Relaxed structures: Zr2HfTaGe4

Biaxial strain was applied to Zr2HfTaGe4 in the (010) plane. Positive strain is tensile. Indices refer to the conventional cell of the ordered crystal (Pmmm). The atoms and the rest of the lattice relaxed, so that the only stress is the imposed one.

Zr2HfTaGe4 (Pmmm), unstable to distortion according to a learned potential, relaxed in PBE (GPAW):
{"group": "Pmmm", "cell": {"a": 3.896, "b": 4.974, "c": 7.682}, "sites": [["Ge", "2r", 0, 0.5, 0.2554], ["Ge", "2s", 0.5, 0, 0.2515], ["Hf", "1f", 0.5, 0.5, 0], ["Ta", "1h", 0.5, 0.5, 0.5], ["Zr", "1a", 0, 0, 0], ["Zr", "1c", 0, 0, 0.5]]}

Zr2HfTaGe4 (Pmmm), -1% biaxial strain in the (010) plane, relaxed in PBE (GPAW):
{"group": "Pmmm", "cell": {"a": 3.857, "b": 5.013, "c": 7.605}, "sites": [["Ge", "2r", 0, 0.5, 0.2552], ["Ge", "2s", 0.5, 0, 0.2511], ["Hf", "1f", 0.5, 0.5, 0], ["Ta", "1h", 0.5, 0.5, 0.5], ["Zr", "1a", 0, 0, 0], ["Zr", "1c", 0, 0, 0.5]]}

Zr2HfTaGe4 (Pmmm), -0.5% biaxial strain in the (010) plane, relaxed in PBE (GPAW):
{"group": "Pmmm", "cell": {"a": 3.876, "b": 4.994, "c": 7.643}, "sites": [["Ge", "2r", 0, 0.5, 0.2553], ["Ge", "2s", 0.5, 0, 0.2513], ["Hf", "1f", 0.5, 0.5, 0], ["Ta", "1h", 0.5, 0.5, 0.5], ["Zr", "1a", 0, 0, 0], ["Zr", "1c", 0, 0, 0.5]]}

Zr2HfTaGe4 (Pmmm), +0.5% biaxial strain in the (010) plane, relaxed in PBE (GPAW):
{"group": "Pmmm", "cell": {"a": 3.915, "b": 4.954, "c": 7.72}, "sites": [["Ge", "2r", 0, 0.5, 0.2555], ["Ge", "2s", 0.5, 0, 0.2517], ["Hf", "1f", 0.5, 0.5, 0], ["Ta", "1h", 0.5, 0.5, 0.5], ["Zr", "1a", 0, 0, 0], ["Zr", "1c", 0, 0, 0.5]]}

Zr2HfTaGe4 (Pmmm), +1% biaxial strain in the (010) plane, relaxed in PBE (GPAW):
{"group": "Pmmm", "cell": {"a": 3.934, "b": 4.934, "c": 7.759}, "sites": [["Ge", "2r", 0, 0.5, 0.2556], ["Ge", "2s", 0.5, 0, 0.2519], ["Hf", "1f", 0.5, 0.5, 0], ["Ta", "1h", 0.5, 0.5, 0.5], ["Zr", "1a", 0, 0, 0], ["Zr", "1c", 0, 0, 0.5]]}

Zr2HfTaGe4 (Pmmm), +1% biaxial strain in the (010) plane, other dimensions held, relaxed in PBE (GPAW):
{"group": "Pmmm", "cell": {"a": 3.934, "b": 4.974, "c": 7.759}, "sites": [["Ge", "2r", 0, 0.5, 0.2557], ["Ge", "2s", 0.5, 0, 0.2518], ["Hf", "1f", 0.5, 0.5, 0], ["Ta", "1h", 0.5, 0.5, 0.5], ["Zr", "1a", 0, 0, 0], ["Zr", "1c", 0, 0, 0.5]]}
